Relaxed structures: TiPtSi

One point defect at a time was put into TiPtSi: Si vacancy; Pt-on-Si antisite. The perfect cell has 24 atoms. Its lattice was held, and the atoms relaxed.

A neutral Si vacancy in TiPtSi (Pnma), 24-atom cell, relaxed in PBEsol:
23
Lattice="0 6.3019 -3.7797 0 -6.3019 -3.7797 -7.3256 0 -3.7797" pbc="T T T"
Si -4.557 -1.626 -8.509
Pt -6.848 -0.958 -8.508
Ti -2.347 -0.116 -8.501
Si -6.424 1.508 -8.48
Ti -6.013 -2.981 -6.614
Pt -3.2 -2.192 -6.614
Si -0.911 -1.517 -6.614
Ti -4.956 0.172 -6.614
Pt -0.48 0.944 -6.614
Si -2.788 1.686 -6.614
Ti -6.01 3.296 -6.614
Pt -3.191 4.15 -6.614
Ti -1.335 -3.381 -4.867
Pt -4.093 -4.13 -4.825
Si -4.557 -1.626 -4.72
Pt -6.848 -0.958 -4.721
Ti -2.347 -0.116 -4.728
Si -6.424 1.508 -4.748
Pt -4.093 2.172 -4.624
Ti -1.335 2.921 -4.582
Si -0.909 -1.561 -2.835
Ti -4.923 0.276 -2.835
Pt -0.563 0.911 -2.835

A neutral Pt-on-Si antisite in TiPtSi (Pnma), 24-atom cell, relaxed in PBEsol:
24
Lattice="0 6.3019 -3.7797 0 -6.3019 -3.7797 -7.3256 0 -3.7797" pbc="T T T"
Si -4.571 -1.608 -8.535
Pt -6.85 -0.974 -8.539
Ti -2.361 -0.16 -8.499
Si -6.435 1.517 -8.535
Ti -6.048 -2.981 -6.614
Pt -3.246 -2.133 -6.614
Si -0.942 -1.544 -6.614
Ti -4.935 0.174 -6.614
Pt -0.503 0.924 -6.614
Si -2.758 1.671 -6.614
Ti -6.069 3.342 -6.614
Pt -3.142 4.13 -6.614
Ti -1.305 -3.376 -4.792
Pt -4.222 2.249 -4.813
Si -4.571 -1.608 -4.694
Pt -6.85 -0.974 -4.69
Ti -2.361 -0.16 -4.73
Si -6.435 1.517 -4.694
Ti -1.305 2.926 -4.657
Pt -4.222 -4.053 -4.636
Si -0.871 -1.548 -2.835
Ti -4.904 0.24 -2.835
Pt -0.274 0.878 -2.835
Pt -2.727 1.553 -2.835
